Crystal record: Ti8CN (Fm-3m)

Ti8CN was modelled from Ti4N (Pm-3m) by replacing 50% of the N by C in an ordered pattern.

Our DFT code relaxed the cell in r2SCAN, with our DFT code's soft PAW datasets, plane waves to 500 eV, Gaussian smearing of 0.1 eV. A copy was also relaxed with the hybrid HSE06 (our DFT code).

Computing times, on virtual CPUs of a shared AMD EPYC server
Method | k-points | One run
r2SCAN (our DFT code) | 7×7×7 | 21 s on 1 CPU
r2SCAN (VASP) | 7×7×7 | not given
LAK (VASP) | 7×7×7 | not given
OFR2 (VASP) | 7×7×7 | not given
HISS (our DFT code) | 7×7×7 | 43 s on 8 CPUs
HSE06 (our DFT code) | 7×7×7 | 44 s on 8 CPUs
One run is the wall time to compute the 10-atom cell from scratch, at fixed geometry with those k-points, plus any analysis of its bands, orbitals and charges, which differs between methods.

The formation energy's elemental references include diamond-cubic C. HSE06 tends to make a metal's bands too wide and its moments too large, so a GGA is often nearer to measurement. The density of states is a broadened average over interpolated bands, and can be 20% or more from the value at the Fermi level itself.

Property | Method and value
Formation energy (eV/atom) | r2SCAN gives −0.588, HSE06 gives −0.563
Volume per atom (Å³) | r2SCAN gives 14.71, HSE06 gives 14.54
Bulk modulus (GPa) | HSE06 gives 168
Density of states within 0.4 eV of E_F (states/eV per atom) | r2SCAN gives 1.15, HSE06 gives 0.90

It has no band gap in r2SCAN, and the states at the Fermi level are mainly Ti d. It has none in HISS or HSE06 either.

At 0 K, r2SCAN finds no imaginary vibration at the zone centre, though the hybrid HISS in our DFT code finds it unstable, with imaginary vibration at the zone centre (down to 249i cm⁻¹). Its r2SCAN energy of mixing from Ti4N and Ti4C in the Pm-3m structure is −5 meV/atom.

The crystal is cubic (Fm-3m). Its primitive cell in JSON:
{"lattice_angstrom": [[4.1899, 0.0, 4.1899], [0.0, 4.1899, 4.1899], [0.0, -4.1899, 4.1899]], "species": ["C", "N", "Ti", "Ti", "Ti", "Ti", "Ti", "Ti", "Ti", "Ti"], "fractional": [[0.5, 0.25, 0.75], [0.5, 0.75, 0.25], [0.0, 0.0, 0.0], [0.0, 0.5, 0.5], [0.995, 0.5025, 0.0025], [0.005, 0.9975, 0.4975], [0.5, 0.9975, 0.0025], [0.5, 0.5025, 0.4975], [0.5, 0.9975, 0.4975], [0.5, 0.5025, 0.0025]]}